Relaxed structures: GeSiO4

Biaxial strain was applied to GeSiO4 in the (001) plane. Positive strain is tensile. Indices refer to the conventional cell of the ordered crystal (C2). The atoms and the rest of the lattice relaxed, so that the only stress is the imposed one.

GeSiO4 (C2), -1% biaxial strain in the (001) plane, relaxed in PBEsol:
{"group": "C2", "cell": {"a": 4.931, "b": 8.8, "c": 8.48, "beta": 91.42}, "sites": [["Ge", "4c", 0.0986, 0.3356, 0.6932], ["O", "2a", 0, 0.6542, 0], ["O", "2b", 0, 0.3728, 0.5], ["O", "4c", 0.1571, 0.6924, 0.3005], ["O", "4c", 0.1753, 0.2951, 0.1878], ["O", "4c", 0.2425, 0.5025, 0.7688], ["Si", "4c", 0.0994, 0.6608, 0.8207]]}

GeSiO4 (C2), -2% biaxial strain in the (001) plane, relaxed in PBEsol:
{"group": "C2", "cell": {"a": 4.881, "b": 8.711, "c": 8.501, "beta": 91.42}, "sites": [["Ge", "4c", 0.1001, 0.3359, 0.6925], ["O", "2a", 0, 0.6525, 0], ["O", "2b", 0, 0.3737, 0.5], ["O", "4c", 0.1574, 0.6891, 0.3007], ["O", "4c", 0.1759, 0.2987, 0.187], ["O", "4c", 0.2486, 0.0026, 0.2314], ["Si", "4c", 0.1013, 0.6606, 0.8214]]}

GeSiO4 (C2), -3% biaxial strain in the (001) plane, relaxed in PBEsol:
{"group": "C2", "cell": {"a": 4.832, "b": 8.622, "c": 8.523, "beta": 91.42}, "sites": [["Ge", "4c", 0.1015, 0.3361, 0.6919], ["O", "2a", 0, 0.651, 0], ["O", "2b", 0, 0.3745, 0.5], ["O", "4c", 0.1575, 0.6859, 0.3009], ["O", "4c", 0.1763, 0.302, 0.1861], ["O", "4c", 0.24, 0.0027, 0.2315], ["Si", "4c", 0.1031, 0.6604, 0.8222]]}

GeSiO4 (C2), -3% biaxial strain in the (001) plane, other dimensions held, relaxed in PBEsol:
{"group": "C2", "cell": {"a": 4.832, "b": 8.622, "c": 8.46, "beta": 91.4}, "sites": [["Ge", "4c", 0.1068, 0.336, 0.6922], ["O", "2a", 0, 0.6506, 0], ["O", "2b", 0, 0.3749, 0.5], ["O", "4c", 0.1497, 0.687, 0.3034], ["O", "4c", 0.1689, 0.3011, 0.1835], ["O", "4c", 0.2343, 0.0027, 0.2314], ["Si", "4c", 0.1084, 0.6604, 0.822]]}
